Relaxed structures: InGaAl4N2P4

In InGaAl4N2P4, every In atom was replaced by As or Sb. Each began in the structure of InGaAl4N2P4, and the atoms and the lattice relaxed within its symmetry.

GaAsAl4N2P4 (Cm), relaxed in PBEsol:
{"group": "Cm", "cell": {"a": 6.18, "b": 10.75, "c": 6.383, "beta": 103.66}, "sites": [["Al", "4b", 0.0109, 0.1432, 0.5099], ["Al", "4b", 0.4582, 0.1432, 0.0216], ["As", "2a", 0.0794, 0.5, 0.4838], ["Ga", "2a", 0.0034, 0, 0.9646], ["N", "2a", 0.3154, 0, 0.0561], ["N", "2a", 0.4032, 0.5, 0.6379], ["P", "4b", 0.3506, 0.3389, 0.1338], ["P", "4b", 0.4046, 0.163, 0.6385]]}

GaAsAl4N2P4 (Cm), relaxed in r2SCAN:
{"group": "Cm", "cell": {"a": 6.19, "b": 10.743, "c": 6.477, "beta": 104.37}, "sites": [["Al", "4b", 0.0065, 0.1433, 0.5098], ["Al", "4b", 0.4616, 0.1436, 0.0198], ["As", "2a", 0.0755, 0.5, 0.494], ["Ga", "2a", 0.007, 0, 0.9665], ["N", "2a", 0.3184, 0, 0.0433], ["N", "2a", 0.3995, 0.5, 0.6377], ["P", "4b", 0.3552, 0.3386, 0.1344], ["P", "4b", 0.4015, 0.1642, 0.6402]]}

GaSbAl4N2P4 (Cm), relaxed in PBEsol:
{"group": "Cm", "cell": {"a": 6.339, "b": 10.81, "c": 6.424, "beta": 104.39}, "sites": [["Al", "4b", 0.0349, 0.3554, 0.9825], ["Al", "4b", 0.4956, 0.3579, 0.4861], ["Ga", "2a", 0.4838, 0.5, 0.0323], ["N", "2a", 0.0787, 0, 0.3523], ["N", "2a", 0.172, 0.5, 0.9355], ["P", "4b", 0.1151, 0.3292, 0.3615], ["P", "4b", 0.1433, 0.1606, 0.8675], ["Sb", "2a", 0.4378, 0, 0.5348]]}

GaSbAl4N2P4 (Cm), relaxed in r2SCAN:
{"group": "Cm", "cell": {"a": 6.334, "b": 10.819, "c": 6.51, "beta": 104.85}, "sites": [["Al", "4b", 0.0343, 0.3555, 0.9823], ["Al", "4b", 0.4966, 0.3576, 0.4868], ["Ga", "2a", 0.4835, 0.5, 0.0325], ["N", "2a", 0.0836, 0, 0.3554], ["N", "2a", 0.1737, 0.5, 0.952], ["P", "4b", 0.1143, 0.328, 0.3581], ["P", "4b", 0.1409, 0.1608, 0.8665], ["Sb", "2a", 0.4371, 0, 0.5225]]}

GaAsAl4N2P4 (Cm), held on the lattice of InGaAl4N2P4, relaxed in HSE06:
{"group": "Cm", "cell": {"a": 6.339, "b": 11.002, "c": 6.334, "beta": 108.48}, "sites": [["Al", "4b", 0.0048, 0.142, 0.5161], ["Al", "4b", 0.462, 0.1416, 0.0209], ["As", "2a", 0.0715, 0.5, 0.4919], ["Ga", "2a", 0.0108, 0, 0.976], ["N", "2a", 0.3212, 0, 0.0425], ["N", "2a", 0.3989, 0.5, 0.6386], ["P", "4b", 0.3563, 0.3376, 0.1288], ["P", "4b", 0.4008, 0.1639, 0.6347]]}

GaAsAl4N2P4 (Cm), held on the lattice of InGaAl4N2P4, relaxed in PBEsol:
{"group": "Cm", "cell": {"a": 6.324, "b": 11.016, "c": 6.319, "beta": 108.33}, "sites": [["Al", "4b", 0.0051, 0.142, 0.5166], ["Al", "4b", 0.4616, 0.1423, 0.0203], ["As", "2a", 0.0677, 0.5, 0.4834], ["Ga", "2a", 0.0094, 0, 0.9753], ["N", "2a", 0.3244, 0, 0.0557], ["N", "2a", 0.405, 0.5, 0.6403], ["P", "4b", 0.3558, 0.3379, 0.1279], ["P", "4b", 0.3993, 0.1641, 0.6329]]}

GaAsAl4N2P4 (Cm), held on the lattice of InGaAl4N2P4, relaxed in r2SCAN:
{"group": "Cm", "cell": {"a": 6.342, "b": 11.019, "c": 6.337, "beta": 108.33}, "sites": [["Al", "4b", 0.0036, 0.1422, 0.5159], ["Al", "4b", 0.4628, 0.1421, 0.0201], ["As", "2a", 0.0691, 0.5, 0.4914], ["Ga", "2a", 0.0119, 0, 0.9767], ["N", "2a", 0.3236, 0, 0.0454], ["N", "2a", 0.4022, 0.5, 0.6396], ["P", "4b", 0.3571, 0.3377, 0.1284], ["P", "4b", 0.398, 0.1646, 0.634]]}
